Relaxed structures: AgSnF6

Biaxial strain was applied to AgSnF6 in the (001) plane. Positive strain is tensile. The atoms and the rest of the lattice relaxed, so that the only stress is the imposed one.

AgSnF6 (P-1), relaxed in LDA (VASP) (doubtful):
{"group": "P-1", "cell": {"a": 4.89, "b": 5.009, "c": 5.578, "alpha": 88.69, "beta": 65.99, "gamma": 61.26}, "sites": [["Ag", "1a", 0, 0, 0], ["F", "2i", 0.1508, 0.1146, 0.2613], ["F", "2i", 0.1877, 0.2371, 0.7333], ["F", "2i", 0.4506, 0.4536, 0.2747], ["Sn", "1g", 0, 0.5, 0.5]]}

AgSnF6 (P-1), -3% biaxial strain in the (001) plane, relaxed in LDA (VASP):
{"group": "P-1", "cell": {"a": 4.741, "b": 4.86, "c": 5.678, "alpha": 88.23, "beta": 67.11, "gamma": 61.27}, "sites": [["Ag", "1a", 0, 0, 0], ["F", "2i", 0.1518, 0.1127, 0.2626], ["F", "2i", 0.2033, 0.2264, 0.7275], ["F", "2i", 0.4519, 0.4625, 0.2769], ["Sn", "1g", 0, 0.5, 0.5]]}

AgSnF6 (P-1), -1.5% biaxial strain in the (001) plane, relaxed in LDA (VASP):
{"group": "P-1", "cell": {"a": 4.815, "b": 4.935, "c": 5.624, "alpha": 88.46, "beta": 66.56, "gamma": 61.27}, "sites": [["Ag", "1a", 0, 0, 0], ["F", "2i", 0.1513, 0.1131, 0.2626], ["F", "2i", 0.1955, 0.2326, 0.7309], ["F", "2i", 0.4512, 0.458, 0.2755], ["Sn", "1g", 0, 0.5, 0.5]]}

AgSnF6 (P-1), +1.5% biaxial strain in the (001) plane, relaxed in LDA (VASP):
{"group": "P-1", "cell": {"a": 4.961, "b": 5.086, "c": 5.54, "alpha": 88.91, "beta": 65.35, "gamma": 61.27}, "sites": [["Ag", "1a", 0, 0, 0], ["F", "2i", 0.1495, 0.1173, 0.2599], ["F", "2i", 0.1794, 0.2412, 0.7352], ["F", "2i", 0.4512, 0.448, 0.2733], ["Sn", "1g", 0, 0.5, 0.5]]}

AgSnF6 (P-1), +3% biaxial strain in the (001) plane, relaxed in LDA (VASP) (doubtful):
{"group": "P-1", "cell": {"a": 5.035, "b": 5.161, "c": 5.502, "alpha": 89.13, "beta": 64.78, "gamma": 61.28}, "sites": [["Ag", "1a", 0, 0, 0], ["F", "2i", 0.1474, 0.1201, 0.2585], ["F", "2i", 0.1709, 0.2449, 0.7374], ["F", "2i", 0.4516, 0.4418, 0.2722], ["Sn", "1g", 0, 0.5, 0.5]]}

AgSnF6 (P-1), +3% biaxial strain in the (001) plane, other dimensions held, relaxed in LDA (VASP):
{"group": "P-1", "cell": {"a": 5.035, "b": 5.161, "c": 5.614, "alpha": 88.67, "beta": 65.32, "gamma": 61.28}, "sites": [["Ag", "1a", 0, 0, 0], ["F", "2i", 0.1331, 0.1317, 0.2607], ["F", "2i", 0.1701, 0.2367, 0.7324], ["F", "2i", 0.4512, 0.4355, 0.2758], ["Sn", "1g", 0, 0.5, 0.5]]}
